Relaxed structures: Ta2O5

The amount of Al in Ta2O5 was varied, by putting it in place of one Ta atom in cells of 56, 28 and 14 atoms. In each cell the atoms and the lattice relaxed.

Al substituting for Ta in Ta2O5 (Pmmn), 6.25% Al, spin-polarized, relaxed in r2SCAN:
56
Lattice="0 0.0161 7.7269 7.6619 0.0081 3.8634 0 12.9367 0.0272" pbc="T T T"
Ta 0.034 11.069 0.068
O 1.915 4.505 1.884
O 1.915 8.45 1.954
O 3.836 10.994 1.97
Ta 3.852 1.924 3.769
O 1.915 2.438 3.823
O 1.915 6.442 3.776
Ta 5.77 8.374 3.818
O 3.838 0.018 3.864
O 5.763 2.409 3.857
O 3.837 4.089 3.884
Ta 5.825 4.595 3.94
O 5.777 6.488 3.881
Ta 1.915 8.35 3.874
O 0 8.864 3.891
O 3.831 8.864 3.891
O 1.915 10.559 3.915
O 5.759 10.56 3.887
Ta 3.84 11.064 3.933
Ta 1.915 4.568 4.078
O 0.028 1.947 5.766
O 3.803 1.947 5.766
O 7.652 1.934 5.77
O 5.752 4.541 5.828
O 1.915 8.314 5.811
O 5.751 8.438 5.798
O 3.856 11.001 5.831
O 7.657 11.002 5.833
O 1.915 4.58 5.884
Ta 7.64 1.932 7.633
Ta 0.037 1.956 7.637
Ta 3.794 1.956 7.637
O 0.06 0.036 7.721
O 3.771 0.036 7.721
O 7.655 0.026 7.728
O 5.73 2.417 7.721
O 0.028 4.119 7.734
O 3.803 4.119 7.734
O 7.656 4.097 7.748
Al 1.915 4.537 7.718
O 5.716 6.496 7.745
Ta 5.723 8.382 7.682
O 0.022 8.845 7.743
O 3.809 8.845 7.743
O 1.915 10.594 7.735
O 1.915 2.495 7.751
Ta 5.668 4.603 7.804
Ta 1.915 8.191 7.758
O 5.734 10.568 7.751
Ta 3.796 11.085 7.795
Ta 7.653 11.072 7.797
O 1.915 6.373 7.859
O 3.841 1.942 9.634
O 5.741 4.549 9.692
O 5.742 8.446 9.662
O 7.637 11.009 9.695

Al substituting for Ta in Ta2O5 (Pmmn), 6.25% Al, spin-polarized, relaxed in PBEsol:
56
Lattice="0 0.0136 7.7173 7.6604 0.0068 3.8586 0 12.9347 0.0229" pbc="T T T"
O 0.037 4.108 0.041
Ta 0.032 11.054 0.047
O 1.915 4.535 1.877
O 1.915 8.394 1.951
O 0.003 11.013 1.96
O 3.827 11.013 1.96
Ta 3.851 1.918 3.802
O 1.915 2.425 3.833
O 3.832 4.096 3.83
O 1.915 6.461 3.812
Ta 5.766 8.374 3.837
O 3.843 0.018 3.873
O 5.762 2.41 3.854
Ta 5.825 4.591 3.9
O 5.779 6.482 3.873
Ta 1.915 8.372 3.88
O 3.831 8.87 3.88
O 1.915 10.541 3.896
O 5.759 10.555 3.879
Ta 3.844 11.055 3.908
Ta 1.915 4.571 4.026
O 7.647 1.92 5.771
O 0.014 1.974 5.767
O 3.816 1.974 5.767
O 5.709 4.527 5.807
O 1.915 8.305 5.808
O 5.748 8.425 5.794
O 3.841 11.001 5.816
O 1.915 4.569 5.853
O 0.065 0.03 7.696
O 3.765 0.03 7.696
O 7.648 0.024 7.731
Ta 0.034 1.941 7.667
Ta 3.796 1.941 7.667
Ta 7.64 1.925 7.661
O 5.729 2.417 7.713
O 1.915 2.475 7.728
O 7.658 4.103 7.689
Al 1.915 4.529 7.706
O 5.712 6.489 7.731
Ta 1.915 8.224 7.749
Ta 5.724 8.381 7.696
O 0.019 8.851 7.735
O 3.811 8.851 7.735
O 7.659 8.876 7.739
O 1.915 10.549 7.729
O 5.731 10.562 7.737
O 3.793 4.121 7.758
Ta 5.666 4.598 7.759
O 1.915 6.38 7.804
Ta 3.799 11.068 7.764
Ta 7.646 11.061 7.767
O 3.844 1.927 9.63
O 5.781 4.534 9.666
O 5.743 8.432 9.653
O 7.65 11.008 9.674

Al substituting for Ta in Ta2O5 (Pmmn), 6.25% Al, spin-polarized, relaxed in r2SCAN+rVV10:
56
Lattice="0 0.016 7.7158 7.6466 0.008 3.8579 0 12.9107 0.027" pbc="T T T"
Ta 0.035 11.043 0.064
O 1.912 4.493 1.883
O 1.912 8.442 1.952
O 3.826 10.966 1.967
Ta 3.845 1.922 3.766
O 1.912 2.435 3.814
O 1.912 6.431 3.761
Ta 5.757 8.358 3.819
O 3.83 0.019 3.86
O 5.752 2.403 3.852
O 3.83 4.085 3.877
Ta 5.814 4.586 3.93
O 5.762 6.475 3.876
Ta 1.912 8.336 3.869
O 0 8.847 3.886
O 3.823 8.847 3.886
O 1.912 10.537 3.912
O 5.748 10.54 3.882
Ta 3.833 11.041 3.924
Ta 1.912 4.56 4.071
O 7.635 1.934 5.761
O 0.03 1.951 5.756
O 3.793 1.951 5.756
O 5.739 4.522 5.82
O 1.912 8.292 5.804
O 5.741 8.428 5.79
O 3.849 10.973 5.823
O 7.644 10.974 5.825
O 1.912 4.571 5.877
Ta 7.625 1.93 7.623
Ta 0.037 1.95 7.628
Ta 3.786 1.95 7.628
O 0.067 0.034 7.708
O 3.756 0.034 7.708
O 7.64 0.027 7.717
O 5.718 2.411 7.71
O 1.912 2.494 7.744
O 0.031 4.115 7.724
O 3.792 4.115 7.724
O 7.64 4.093 7.735
Al 1.912 4.526 7.709
O 5.708 6.483 7.734
Ta 1.912 8.175 7.749
Ta 5.713 8.366 7.677
O 0.022 8.826 7.732
O 3.802 8.826 7.732
O 5.722 10.548 7.74
O 1.912 10.561 7.72
Ta 5.656 4.594 7.788
Ta 7.637 11.049 7.782
Ta 3.788 11.059 7.78
O 1.912 6.357 7.857
O 3.835 1.942 9.618
O 5.729 8.436 9.648
O 5.731 4.53 9.678
O 7.621 10.981 9.681

Al substituting for Ta in Ta2O5 (Pmmn), 12.5% Al, spin-polarized, relaxed in r2SCAN:
28
Lattice="-3.8206 -0.011 -3.8605 3.8206 -0.011 -3.8605 0 -12.8432 -0.0368" pbc="T T T"
O 0.014 -4.11 -7.717
O -0.096 -10.932 -5.872
O -1.91 -4.63 -5.784
O 1.91 -4.447 -5.784
O 0.044 -1.958 -5.795
O -1.91 -8.323 -5.723
Ta -0.029 -10.904 -4.007
O 1.91 -10.42 -4.012
O 1.91 -6.453 -3.993
O -3.792 -12.825 -3.911
O -0.029 -12.825 -3.911
O -3.811 -8.764 -3.883
O -0.009 -8.764 -3.883
Al -1.91 -8.364 -3.909
O -0.014 -4.099 -3.856
O -1.91 -2.354 -3.913
Ta -3.799 -1.868 -3.867
Ta -0.022 -1.868 -3.867
O -1.91 -10.382 -3.831
Ta -1.91 -4.727 -3.826
Ta 1.91 -4.562 -3.849
O 1.91 -2.389 -3.813
Ta 1.91 -8.31 -3.669
O -1.91 -6.548 -3.722
O 0.096 -10.921 -2.011
O -1.91 -8.381 -2.019
O -0.044 -1.947 -1.935
Ta 0.029 -10.893 -0.147

Al substituting for Ta in Ta2O5 (Pmmn), 12.5% Al, spin-polarized, relaxed in PBEsol:
28
Lattice="-3.8238 -0.0128 -3.8539 3.8238 -0.0128 -3.8539 0 -12.8481 -0.0428" pbc="T T T"
O 0.012 -4.104 -7.702
O -0.08 -10.964 -5.865
O -1.912 -4.624 -5.769
O 1.912 -4.478 -5.774
O 0.042 -1.97 -5.786
O -1.912 -8.331 -5.737
Ta -0.026 -10.907 -3.984
O 1.912 -10.438 -3.993
O 1.912 -6.437 -3.952
O -3.787 -12.837 -3.911
O -0.037 -12.837 -3.911
O -3.816 -8.778 -3.89
O -0.007 -8.778 -3.89
Al -1.912 -8.374 -3.899
O -1.912 -2.373 -3.903
Ta -3.803 -1.871 -3.86
Ta -0.021 -1.871 -3.86
O -1.912 -10.395 -3.847
O -1.912 -6.539 -3.754
Ta -1.912 -4.698 -3.823
Ta 1.912 -4.549 -3.837
O -0.012 -4.091 -3.848
O 1.912 -2.386 -3.811
Ta 1.912 -8.314 -3.71
O 0.08 -10.951 -2.011
O -1.912 -8.345 -2.017
O -0.042 -1.957 -1.932
Ta 0.026 -10.895 -0.13

Al substituting for Ta in Ta2O5 (Pmmn), 12.5% Al, spin-polarized, relaxed in r2SCAN+rVV10:
28
Lattice="-3.8124 -0.0113 -3.8529 3.8124 -0.0113 -3.8529 0 -12.8169 -0.038" pbc="T T T"
O 0.014 -4.102 -7.702
O -0.121 -10.909 -5.865
O -1.906 -4.626 -5.773
O 1.906 -4.421 -5.774
O 0.058 -1.961 -5.783
O -1.906 -8.307 -5.71
Ta -0.03 -10.881 -4.001
O 1.906 -10.397 -4.028
O 1.906 -6.44 -3.999
O -3.782 -12.799 -3.905
O -0.031 -12.799 -3.905
O -3.801 -8.743 -3.875
O -0.012 -8.743 -3.875
Al -1.906 -8.347 -3.896
O -1.906 -2.355 -3.921
Ta -3.791 -1.866 -3.856
Ta -0.021 -1.866 -3.856
O -1.906 -10.362 -3.804
Ta -1.906 -4.717 -3.82
Ta 1.906 -4.553 -3.845
O -0.014 -4.091 -3.849
O 1.906 -2.383 -3.792
Ta 1.906 -8.294 -3.665
O -1.906 -6.536 -3.704
O 0.121 -10.897 -2.012
O -1.906 -8.367 -2.011
O -0.058 -1.95 -1.93
Ta 0.03 -10.869 -0.148

Al substituting for Ta in Ta2O5 (Pmmn), 25% Al, spin-polarized, relaxed in r2SCAN:
14
Lattice="-3.8104 0 0 0 -0.0001 -3.8463 0 -12.7018 0.0002" pbc="T T T"
O 0 -10.668 -1.923
O -1.905 -8.3 -1.923
O -1.905 -4.482 -1.923
O 0 -1.881 -1.923
O 0 -12.657 0
Ta 0 -10.772 0
O -1.905 -10.218 0
O 0 -8.575 0
Al -1.905 -8.268 0
O -1.905 -6.488 0
Ta -1.905 -4.663 0
O 0 -4.064 0
O -1.905 -2.345 0
Ta 0 -1.883 0

Al substituting for Ta in Ta2O5 (Pmmn), 25% Al, spin-polarized, relaxed in PBEsol:
14
Lattice="-3.8051 0 0 0 0 -3.8469 0 -12.7222 0.0002" pbc="T T T"
O 0 -10.861 -1.923
O -1.903 -8.284 -1.923
O -1.903 -4.478 -1.923
O 0 -1.945 -1.923
O 0 -12.681 0
Ta 0 -10.715 0
O -1.903 -10.234 0
O 0 -8.629 0
Al -1.903 -8.267 0
O -1.903 -6.463 0
Ta -1.903 -4.635 0
O 0 -4.064 0
O -1.903 -2.332 0
Ta 0 -1.829 0

Al substituting for Ta in Ta2O5 (Pmmn), 25% Al, spin-polarized, relaxed in r2SCAN+rVV10:
14
Lattice="-3.8028 0 0 0 -0.0001 -3.8391 0 -12.6806 0.0002" pbc="T T T"
O 0 -10.633 -1.919
O -1.901 -8.29 -1.919
O -1.901 -4.472 -1.919
O 0 -1.866 -1.92
O 0 -12.636 0
Ta 0 -10.76 0
O -1.901 -10.202 0
O 0 -8.555 0
Al -1.901 -8.257 0
O -1.901 -6.481 0
Ta -1.901 -4.655 0
O 0 -4.058 0
O -1.901 -2.352 0
Ta 0 -1.888 0
